Relaxed structures: Cd6SeTe5

In Cd6SeTe5, every Cd atom was replaced by Mg, Zn or Hg. Each began in the structure of Cd6SeTe5, and the atoms and the lattice relaxed within its symmetry.

Cd6SeTe5 (Cmmm), unstable to distortion according to a learned potential, relaxed in PBEsol (VASP):
{"group": "Cmmm", "cell": {"a": 5.94, "b": 17.888, "c": 5.948}, "sites": [["Cd", "2a", 0, 0, 0], ["Cd", "2c", 0, 0.5, 0.5], ["Cd", "4i", 0, 0.3434, 0], ["Cd", "4j", 0, 0.1676, 0.5], ["Se", "2b", 0, 0.5, 0], ["Te", "2d", 0, 0, 0.5], ["Te", "4i", 0, 0.1676, 0], ["Te", "4j", 0, 0.3354, 0.5]]}

Mg6SeTe5 (Cmmm), relaxed in PBEsol (VASP):
{"group": "Cmmm", "cell": {"a": 5.837, "b": 17.522, "c": 5.84}, "sites": [["Mg", "2a", 0, 0, 0], ["Mg", "2c", 0, 0.5, 0.5], ["Mg", "4i", 0, 0.3462, 0], ["Mg", "4j", 0, 0.168, 0.5], ["Se", "2b", 0, 0.5, 0], ["Te", "2d", 0, 0, 0.5], ["Te", "4i", 0, 0.1683, 0], ["Te", "4j", 0, 0.3352, 0.5]]}

Zn6SeTe5 (Cmmm), unstable to distortion according to a learned potential, relaxed in PBEsol (VASP):
{"group": "Cmmm", "cell": {"a": 5.596, "b": 16.892, "c": 5.592}, "sites": [["Se", "2b", 0, 0.5, 0], ["Te", "2d", 0, 0, 0.5], ["Te", "4i", 0, 0.1668, 0], ["Te", "4j", 0, 0.3359, 0.5], ["Zn", "2a", 0, 0, 0], ["Zn", "2c", 0, 0.5, 0.5], ["Zn", "4i", 0, 0.3462, 0], ["Zn", "4j", 0, 0.1682, 0.5]]}

Hg6SeTe5 (Cmmm), unstable to distortion according to a learned potential, relaxed in r2SCAN (VASP):
{"group": "Cmmm", "cell": {"a": 6.058, "b": 18.062, "c": 6.057}, "sites": [["Hg", "2a", 0, 0, 0], ["Hg", "2c", 0, 0.5, 0.5], ["Hg", "4i", 0, 0.3412, 0], ["Hg", "4j", 0, 0.1675, 0.5], ["Se", "2b", 0, 0.5, 0], ["Te", "2d", 0, 0, 0.5], ["Te", "4i", 0, 0.1659, 0], ["Te", "4j", 0, 0.3351, 0.5]]}

Hg6SeTe5 (Cmmm), unstable to distortion according to a learned potential, relaxed in PBEsol (VASP):
{"group": "Cmmm", "cell": {"a": 5.97, "b": 17.811, "c": 5.974}, "sites": [["Hg", "2a", 0, 0, 0], ["Hg", "2c", 0, 0.5, 0.5], ["Hg", "4i", 0, 0.3403, 0], ["Hg", "4j", 0, 0.1676, 0.5], ["Se", "2b", 0, 0.5, 0], ["Te", "2d", 0, 0, 0.5], ["Te", "4i", 0, 0.1667, 0], ["Te", "4j", 0, 0.335, 0.5]]}

Hg6SeTe5 (Cmmm), held on the lattice of Cd6SeTe5, relaxed in r2SCAN (VASP):
{"group": "Cmmm", "cell": {"a": 6.018, "b": 18.156, "c": 6.017}, "sites": [["Hg", "2a", 0, 0, 0], ["Hg", "2c", 0, 0.5, 0.5], ["Hg", "4i", 0, 0.3414, 0], ["Hg", "4j", 0, 0.1676, 0.5], ["Se", "2b", 0, 0.5, 0], ["Te", "2d", 0, 0, 0.5], ["Te", "4i", 0, 0.1661, 0], ["Te", "4j", 0, 0.3352, 0.5]]}

Hg6SeTe5 (Cmmm), held on the lattice of Cd6SeTe5, relaxed in PBEsol (VASP):
{"group": "Cmmm", "cell": {"a": 5.94, "b": 17.888, "c": 5.947}, "sites": [["Hg", "2a", 0, 0, 0], ["Hg", "2c", 0, 0.5, 0.5], ["Hg", "4i", 0, 0.3405, 0], ["Hg", "4j", 0, 0.1677, 0.5], ["Se", "2b", 0, 0.5, 0], ["Te", "2d", 0, 0, 0.5], ["Te", "4i", 0, 0.1668, 0], ["Te", "4j", 0, 0.3351, 0.5]]}
